Crystal record: MgZn3SeSTe2 (C2)

This crystal was modelled from CdZn3Se2Te2 (Pmm2; itself made from ZnTe by substitution) by replacing Cd by Mg, then replacing 50% of the Se by S in an ordered pattern.

How was it computed?
The geometry is from HSE06 (VASP, 450 eV cutoff) under symmetry constraints. Values from r2SCAN (VASP) follow a separate relaxation.

Computing times, on virtual CPUs of a shared Intel Xeon server
Method | k-points | One run
HSE06 (VASP) | 2×2×2 | 4.6 min on 16 CPUs
r2SCAN (VASP) | 4×4×4 | 4.9 min on 16 CPUs
One run is the wall time to compute the 16-atom cell from scratch, at fixed geometry with those k-points, plus any analysis of its bands, orbitals and charges, which differs between methods. Semilocal runs correct the energies, forces and stresses of HSE06 (VASP) for a coarse k-mesh, and a single run's time leaves them out.

Spin-orbit coupling is left out of the properties listed below, though the crystal holds Te. The formation energy's elemental references include the S8 molecule. The HSE06 k-mesh is coarse, which can put its gap about 0.1 eV off.

Where are the atoms?
data_MgZn3SeSTe2
_symmetry_space_group_name_H-M 'C2'
_symmetry_Int_Tables_number 5
_cell_length_a 8.358
_cell_length_b 23.589
_cell_length_c 5.927
_cell_angle_alpha 90
_cell_angle_beta 134.81
_cell_angle_gamma 90
loop_
_atom_site_label
_atom_site_fract_x
_atom_site_fract_y
_atom_site_fract_z
Zn1 0.2438 0.6124 0.0046
Zn2 0.2622 0.0033 0.5128
Zn3 0.2495 0.2469 0.4939
S1 0 0.5567 0
Se1 0 0.0574 0
S2 0 0.449 0.5
Se2 0 0.9475 0.5
Mg1 0.2561 0.8893 0.0183
Te1 0 0.3148 0
Te2 0 0.8125 0
Te3 0 0.6783 0.5
Te4 0 0.18 0.5

What is known of its stability?
At 0 K, the machine-learned potential SevenNet-l3i5 finds no imaginary vibration in a supercell of 64 atoms.

What does the calculation predict?
Property | HSE06 | r2SCAN
Band gap (eV) | 2.12 | 1.73
Formation energy (eV/atom) | −0.843 | −0.838
Volume per atom (Å³) | 25.91 | 25.61

In HSE06 the gap is direct in this ordered cell; the valence edge is mainly Te p; the conduction edge is mainly Zn s and Te s. optPBE-vdW typically makes a semiconductor's gap 1.0 eV too narrow. OptPBE-vdW in the program VASP disagrees on the band gap, giving 1.07 eV.